Relaxed structures: Pb3ZrTi2O9

In Pb3ZrTi2O9, one Ti atom in 4 was replaced by Al, Sb or Ta. All runs used one cell of 30 atoms, in which the atoms and the lattice relaxed.

Al substituting for Ti in Pb3ZrTi2O9 (Cmm2), 1 in 4, relaxed in PBE:
30
Lattice="0.0137 -5.4994 4.669 0.0135 5.5049 4.6753 -8.2541 -2.7509 -0.0256" pbc="T T T"
Pb 0.001 0.017 0.72
O -6.822 -4.095 2.221
O -4.123 -1.377 2.239
O -1.425 -1.325 2.249
O -1.426 1.335 2.246
O -6.828 -1.446 2.268
Ti -5.448 -2.779 2.736
Ti -2.779 0.005 2.737
Zr -0.022 -2.78 2.776
Zr -8.232 0.027 2.756
O -2.914 -5.514 4.538
O -5.402 -2.809 4.485
O -2.775 0.004 4.483
O -5.403 2.807 4.495
O -0.038 -2.745 4.726
O -0.043 2.749 4.731
Pb -5.29 -5.491 5.269
Pb -2.736 -2.759 5.366
Pb -5.401 0.008 5.374
Pb -0.041 -0.009 5.424
Pb -2.75 2.788 5.354
O -4.109 -4.117 6.91
O -6.803 -4.044 6.95
O -6.798 -1.409 6.906
O -4.09 -1.339 6.888
O -4.091 1.345 6.886
O -1.455 -1.308 6.956
O -1.452 1.3 6.976
Ti -5.422 -2.717 7.411
Al -2.777 0.001 7.416

Sb substituting for Ti in Pb3ZrTi2O9 (Cmm2), 1 in 4, spin-polarized, relaxed in PBE:
30
Lattice="0.0053 -5.6262 4.6822 0.0028 5.6277 4.6841 -8.4327 -2.8116 -0.0086" pbc="T T T"
Pb -0.049 -0.018 0.742
O -6.981 -4.154 2.284
O -6.962 -1.449 2.264
O -4.226 -1.39 2.258
O -1.461 -1.363 2.307
O -1.462 1.355 2.306
Zr -8.397 -5.596 2.805
Ti -5.611 -2.778 2.766
Zr -8.408 -0.028 2.752
Ti -2.855 -0.001 2.78
O -5.592 -2.811 4.508
O -2.898 0.004 4.505
O -5.573 2.806 4.498
O -8.42 -5.658 4.734
O -2.807 -5.624 4.658
O -8.373 0.03 4.69
Pb -5.554 -5.633 5.402
Pb -2.854 -2.923 5.383
Pb -8.33 -2.789 5.39
Pb -5.646 0.023 5.364
Pb -2.847 2.92 5.39
O -6.957 -4.185 6.924
O -4.219 -4.242 6.937
O -6.976 -1.455 6.948
O -4.276 -1.507 6.879
O -1.381 -1.398 6.917
O -1.389 1.422 6.913
O -4.285 1.51 6.88
Ti -5.606 -2.844 7.444
Sb -2.836 0.002 7.386

Ta substituting for Ti in Pb3ZrTi2O9 (Cmm2), 1 in 4, relaxed in PBE:
30
Lattice="0.0032 -5.6836 4.3455 -0.002 5.6834 4.3449 -8.5294 -2.8378 -0.0009" pbc="T T T"
Pb -8.521 -2.847 0.618
O -7.048 -4.208 2.123
O -7.052 -1.469 2.165
O -4.251 -1.407 2.155
O -1.486 -1.363 2.157
O -1.5 1.364 2.158
Zr -8.525 -5.668 2.482
Ti -5.646 -2.827 2.514
Zr -0.011 2.826 2.46
Ti -2.884 -0.001 2.625
O -2.922 -5.682 4.229
O -5.643 -2.87 4.289
O -5.62 2.874 4.302
O -8.495 0.024 4.449
O -2.908 0.002 4.407
O -8.504 -5.696 4.461
Pb -2.928 -2.981 4.911
Pb -8.353 -2.839 4.889
Pb -5.765 0.017 4.864
Pb -2.917 2.98 4.911
Pb -5.641 -5.688 4.966
O -7.045 -1.463 6.448
O -4.268 -1.433 6.437
O -4.264 1.438 6.433
O -4.257 -4.273 6.501
O -7.05 -4.209 6.492
O -1.476 -1.382 6.456
O -1.469 1.383 6.459
Ta -2.889 0.001 6.712
Ti -5.646 -2.85 6.88
